Computed properties of Mg6Rh8ZnCd (Cmmm)

Mg6Rh8ZnCd was modelled from Mg3Pt4Zn (I4/mmm) by replacing 50% of the Zn by Cd in an ordered pattern, then replacing Pt by Rh.

VASP relaxed the cell in r2SCAN, with PBE PAW potentials (Mg, Zn, Rh_pv, Cd), a 450 eV cutoff, Gaussian smearing of 0.1 eV. That geometry also served for optPBE-vdW (VASP). A copy was also relaxed with PBEsol (VASP) and the machine-learned potential MACE-MPA-0.

Computing times, on virtual CPUs of a shared Intel Xeon server
Method | k-points | One run
r2SCAN (VASP) | 6×6×6 | 3.6 min on 16 CPUs
PBEsol (VASP) | 6×6×6 | 3.3 min on 4 CPUs
optPBE-vdW (VASP) | 6×6×6 | 5.2 min on 2 CPUs
MACE-MPA-0 | n/a | under 1 s on 1 CPU
One run is the wall time to compute the 16-atom cell from scratch, at fixed geometry with those k-points, plus any analysis of its bands, orbitals and charges, which differs between methods.

The cell's proportions changed by 23% as it relaxed. optPBE-vdW is a nonlocal van der Waals functional whose exchange was fitted to molecular dimers. The density of states is a broadened average over interpolated bands, and can be 20% or more from the value at the Fermi level itself.

data_Mg6Rh8ZnCd
_symmetry_space_group_name_H-M 'Cmmm'
_symmetry_Int_Tables_number 65
_cell_length_a 6.191
_cell_length_b 12.349
_cell_length_c 6.181
_cell_angle_alpha 90
_cell_angle_beta 90
_cell_angle_gamma 90
loop_
_atom_site_label
_atom_site_fract_x
_atom_site_fract_y
_atom_site_fract_z
Mg1 0 0 0
Mg2 0 0.5 0.5
Mg3 0 0.2463 0.5
Mg4 0 0.2452 0
Cd1 0 0 0.5
Zn1 0 0.5 0
Rh1 0.2604 0.1251 0.2428

Property | r2SCAN | PBEsol | MACE-MPA-0 | optPBE-vdW
Formation energy (eV/atom) | −0.426 | −0.341 | −0.420 | n/a
Volume per atom (Å³) | 14.77 | 14.64 | 15.40 | n/a
Bulk modulus (GPa) | n/a | n/a | 113 | n/a
Density of states within 0.4 eV of E_F (states/eV per atom) | 0.72 | 0.87 | n/a | 0.81

It has no band gap in r2SCAN, and the states at the Fermi level are mainly Rh d.

At 0 K, MACE-MPA-0 finds no imaginary vibration in a supercell of 64 atoms.